Ta2NbAl6 (C222)

This crystal was built from TaGe2 (P6222) by replacing 33.3% of the Ta by Nb in an ordered pattern, then replacing Ge by Al.

PBEsol: plane-wave DFT (VASP), gave the structure
PET-OMat-S: machine-learned potential, relaxed for itself

Computing times, on virtual CPUs of a shared server
Method | k-points | One run
PBEsol (VASP) | 8×8×5 | 3.7 min on 1 CPU
PET-OMat-S | n/a | under 1 s on 1 CPU
One run is the wall time to compute the 9-atom cell from scratch, at fixed geometry with those k-points, plus any analysis of its bands, orbitals and charges, which differs between methods.

A machine-learned potential finds that this structure, once disturbed, distorts and gains at least 61 meV per atom. The density of states is a broadened average over interpolated bands, and can be 20% or more from the value at the Fermi level itself.

data_Ta2NbAl6
_symmetry_space_group_name_H-M 'C222'
_symmetry_Int_Tables_number 21
_cell_length_a 4.948
_cell_length_b 8.666
_cell_length_c 6.936
_cell_angle_alpha 90
_cell_angle_beta 90
_cell_angle_gamma 90
loop_
_atom_site_label
_atom_site_fract_x
_atom_site_fract_y
_atom_site_fract_z
Al1 0 0.1744 0.5
Al2 0.258 0.0853 0.1686
Nb1 0 0.5 0.5
Ta1 0.25 0.75 0.1623

Method | Formation energy (eV/atom) | Volume per atom (Å³) | Density of states at E_F (states/eV per atom)
PBEsol | −0.074 | 16.52 | 0.72
PET-OMat-S | −0.107 | 16.86 | n/a

It has no band gap in PBEsol.

At 0 K, PET-OMat-S finds it unstable, with imaginary vibration at the zone centre (down to 88i cm⁻¹).